Relaxed structures: ZrNi3Ge4

In ZrNi3Ge4, every Ni atom was replaced by Co, Pd, Ir or Pt. Each began in the structure of ZrNi3Ge4, and the atoms and the lattice relaxed within its symmetry.

ZrNi3Ge4 (Pm), relaxed in PBEsol (Quantum ESPRESSO):
{"group": "Pm", "cell": {"a": 4.902, "b": 3.843, "c": 6.206, "beta": 94.57}, "sites": [["Ge", "1a", 0.7291, 0, 0.2316], ["Ge", "1a", 0.8142, 0, 0.6962], ["Ge", "1b", 0.1159, 0.5, 0.3334], ["Ge", "1b", 0.39, 0.5, 0.7492], ["Ni", "1a", 0.3238, 0, 0.5233], ["Ni", "1b", 0.6357, 0.5, 0.429], ["Ni", "1b", 0.7619, 0.5, 0.0166], ["Zr", "1a", 0.2293, 0, 0.0207]]}

ZrCo3Ge4 (Pm), relaxed in PBEsol (Quantum ESPRESSO):
{"group": "Pm", "cell": {"a": 5.298, "b": 3.718, "c": 5.874, "beta": 101.58}, "sites": [["Co", "1a", 0.5476, 0, 0.6721], ["Co", "1b", 0.4342, 0.5, 0.2647], ["Co", "1b", 0.929, 0.5, 0.2233], ["Ge", "1a", 0.1772, 0, 0.399], ["Ge", "1a", 0.6414, 0, 0.1226], ["Ge", "1b", 0.3964, 0.5, 0.8216], ["Ge", "1b", 0.8026, 0.5, 0.5854], ["Zr", "1a", 0.0717, 0, 0.9113]]}

ZrPd3Ge4 (Pm), relaxed in PBEsol (Quantum ESPRESSO):
{"group": "Pm", "cell": {"a": 5.93, "b": 3.798, "c": 6.043, "beta": 90.29}, "sites": [["Ge", "1a", 0.1935, 0, 0.6101], ["Ge", "1a", 0.6712, 0, 0.8991], ["Ge", "1b", 0.3407, 0.5, 0.0864], ["Ge", "1b", 0.789, 0.5, 0.4125], ["Pd", "1a", 0.5084, 0, 0.3105], ["Pd", "1b", 0.4836, 0.5, 0.6924], ["Pd", "1b", 0.9925, 0.5, 0.8029], ["Zr", "1a", 0.0212, 0, 0.186]]}

ZrIr3Ge4 (Pm), relaxed in PBEsol (Quantum ESPRESSO):
{"group": "Pm", "cell": {"a": 5.638, "b": 3.844, "c": 6.07, "beta": 90.45}, "sites": [["Ge", "1a", 0.1883, 0, 0.6097], ["Ge", "1a", 0.6547, 0, 0.8906], ["Ge", "1b", 0.362, 0.5, 0.087], ["Ge", "1b", 0.7977, 0.5, 0.419], ["Ir", "1a", 0.4996, 0, 0.3047], ["Ir", "1b", 0.4859, 0.5, 0.6908], ["Ir", "1b", 0.9925, 0.5, 0.8281], ["Zr", "1a", 0.0194, 0, 0.17]]}

ZrPt3Ge4 (Pm), relaxed in PBEsol (Quantum ESPRESSO):
{"group": "Pm", "cell": {"a": 5.834, "b": 3.788, "c": 6.195, "beta": 90.4}, "sites": [["Ge", "1a", 0.1852, 0, 0.4042], ["Ge", "1a", 0.6762, 0, 0.1061], ["Ge", "1b", 0.342, 0.5, 0.9128], ["Ge", "1b", 0.7956, 0.5, 0.5735], ["Pt", "1a", 0.5082, 0, 0.7013], ["Pt", "1b", 0.4814, 0.5, 0.3036], ["Pt", "1b", 0.9966, 0.5, 0.1817], ["Zr", "1a", 0.0148, 0, 0.8169]]}

ZrPt3Ge4 (Pm), held on the lattice of ZrNi3Ge4, relaxed in r2SCAN (VASP):
{"group": "Pm", "cell": {"a": 5.087, "b": 3.808, "c": 6.211, "beta": 94.75}, "sites": [["Ge", "1a", 0.7663, 0, 0.1887], ["Ge", "1a", 0.8262, 0, 0.6692], ["Ge", "1b", 0.0989, 0.5, 0.3432], ["Ge", "1b", 0.3252, 0.5, 0.8049], ["Pt", "1a", 0.2933, 0, 0.5706], ["Pt", "1b", 0.6259, 0.5, 0.4215], ["Pt", "1b", 0.8046, 0.5, 0.9233], ["Zr", "1a", 0.2596, 0, 0.0787]]}

ZrPt3Ge4 (Pm), held on the lattice of ZrNi3Ge4, relaxed in PBEsol (Quantum ESPRESSO):
{"group": "Pm", "cell": {"a": 4.904, "b": 3.841, "c": 6.206, "beta": 94.51}, "sites": [["Ge", "1a", 0.7816, 0, 0.1994], ["Ge", "1a", 0.8146, 0, 0.6799], ["Ge", "1b", 0.1121, 0.5, 0.3348], ["Ge", "1b", 0.2997, 0.5, 0.7952], ["Pt", "1a", 0.295, 0, 0.5666], ["Pt", "1b", 0.6296, 0.5, 0.42], ["Pt", "1b", 0.7935, 0.5, 0.9353], ["Zr", "1a", 0.2738, 0, 0.0688]]}
